Orthorhombic VCr2Fe6 from first principles

This crystal was modelled from VCr8 (I4/mmm) by replacing 75% of the Cr by Fe in an ordered pattern.

How was it computed?
Our DFT code relaxed the cell in r2SCAN, with our DFT code's soft PAW datasets, plane waves to 500 eV, Gaussian smearing of 0.1 eV. A copy was also relaxed with the machine-learned potential MACE-MPA-0.

Computing times, on virtual CPUs of a shared AMD EPYC server
Method | k-points | One run
r2SCAN (our DFT code) | 11×11×11 | 2.7 min on 6 CPUs
r2SCAN (VASP) | 11×11×11 | not given
MACE-MPA-0 | n/a | under 1 s on 1 CPU
PBEsol+DMFT (w2dynamics) | 12×12×12 | not given
One run is the wall time to compute the 9-atom cell from scratch, at fixed geometry with those k-points, plus any analysis of its bands, orbitals and charges, which differs between methods. DMFT's k-points and times are for primitive cells, which can have fewer atoms, and one run covers its bands and all the iterations of its loop.

r2SCAN tends to overstate a metal's moments. Bulk VCr2Fe6 was computed with parallel spins. At its relaxed geometry under PBEsol, the lower of two antiparallel starts ends about 55 meV per magnetic atom higher, and no other order was tried. That test may not hold for r2SCAN, which finds much larger moments.

What does the calculation predict?
Formation energy (eV/atom): MACE-MPA-0 gives 0.017
Volume per atom (Å³): MACE-MPA-0 gives 11.90
Bulk modulus (GPa): MACE-MPA-0 gives 174

The hybrid HSE06 in our DFT code has no result, as its electronic state failed the program's own checks. Dynamical mean-field theory (PBEsol+DMFT in w2dynamics; U = 4.5 eV and J = 0.7 eV on Cr d; U = 6.6 eV and J = 0.82 eV on Fe d; U = 4.9 eV and J = 0.64 eV on V d) describes the paramagnet at 600 K. Such results depend on U and J. The paramagnet is a bad metal, in which d electrons of Fe scatter too strongly to form quasiparticles, so it has no mass enhancement. It has unscreened d moments of up to 1.8 μB.

What is known of its stability?
At 0 K, MACE-MPA-0 finds no imaginary vibration in a supercell of 18 atoms. In r2SCAN it is unstable against its elements.

Where are the atoms?
data_VCr2Fe6
_symmetry_space_group_name_H-M 'Immm'
_symmetry_Int_Tables_number 71
_cell_length_a 2.918
_cell_length_b 8.488
_cell_length_c 8.777
_cell_angle_alpha 90
_cell_angle_beta 90
_cell_angle_gamma 90
loop_
_atom_site_label
_atom_site_fract_x
_atom_site_fract_y
_atom_site_fract_z
V1 0 0 0
Fe1 0 0.3319 0.3338
Fe2 0 0.3315 0
Cr1 0 0 0.3346